Computed properties of BaCdPH (P63mc)

BaCdPH was modelled from BaCaPH (P63mc) by replacing Ca by Cd.

Structure relaxed by r2SCAN in our DFT code. Also run on that structure: the hybrid HSE06 (Quantum ESPRESSO) and LDA+SOC (VASP). Relaxed separately: PBEsol (our DFT code).

Computing times, on virtual CPUs of a shared AMD EPYC server
Method | k-points | One run
r2SCAN (our DFT code) | 6×6×3 | 31 s on 1 CPU
PBEsol (our DFT code) | 6×6×3 | 21 s on 1 CPU
LDA+SOC (VASP) | 6×6×3 | not given
TASK (VASP) | 6×6×3 | not given
mBJ (VASP) | 6×6×3 | not given
HSE06 (Quantum ESPRESSO) | 4×4×2 | not given
HISS (our DFT code) | 4×4×2 | 52 s on 1 CPU
One run is the wall time to compute the 8-atom cell from scratch, at fixed geometry with those k-points, plus any analysis of its bands, orbitals and charges, which differs between methods.

The formation energy's elemental references include orthorhombic P.

Hexagonal, P63mc (No. 186), with a = 4.456 Å, c = 10.820 Å
H 2a (0, 0, 0.4301)
P 2b (2/3, 1/3, 0.1919)
Cd 2a (0, 0, 0.2545)
Ba 2b (1/3, 2/3, 0.0064)

Ba has 3 H at 2.70 Å; Cd has 1 H at 1.90 and 3 P at 2.66 Å.

At 0 K, r2SCAN finds no imaginary vibration at the zone centre.

Property | Method and value
Band gap (eV) | r2SCAN gives 1.34, HSE06 gives 1.67, PBEsol gives 1.03, LDA+SOC gives 0.98
Formation energy (eV/atom) | r2SCAN gives −0.763, PBEsol gives −0.658
Volume per atom (Å³) | r2SCAN gives 23.25, PBEsol gives 22.22
Mean static permittivity | r2SCAN gives 13.6, PBEsol gives 14.4
Bulk modulus (GPa) | PBEsol gives 50
Harmonic-mean electron mass (m_e) | r2SCAN gives 0.385, PBEsol gives 0.373
Harmonic-mean hole mass (m_e) | r2SCAN gives 0.36
Mean electronic permittivity | r2SCAN gives 7.60, PBEsol gives 8.88
Shear modulus (GPa) | PBEsol gives 34
Debye temperature from elasticity (K) | PBEsol gives 297
Highest TO phonon at Γ (cm⁻¹) | r2SCAN gives 1223, PBEsol gives 1225

In r2SCAN the gap is indirect; the valence edge is mainly P p; the conduction edge is mainly Ba d and Cd p. r2SCAN+D4 in our DFT code has no result, as its dispersion term jumps near this geometry.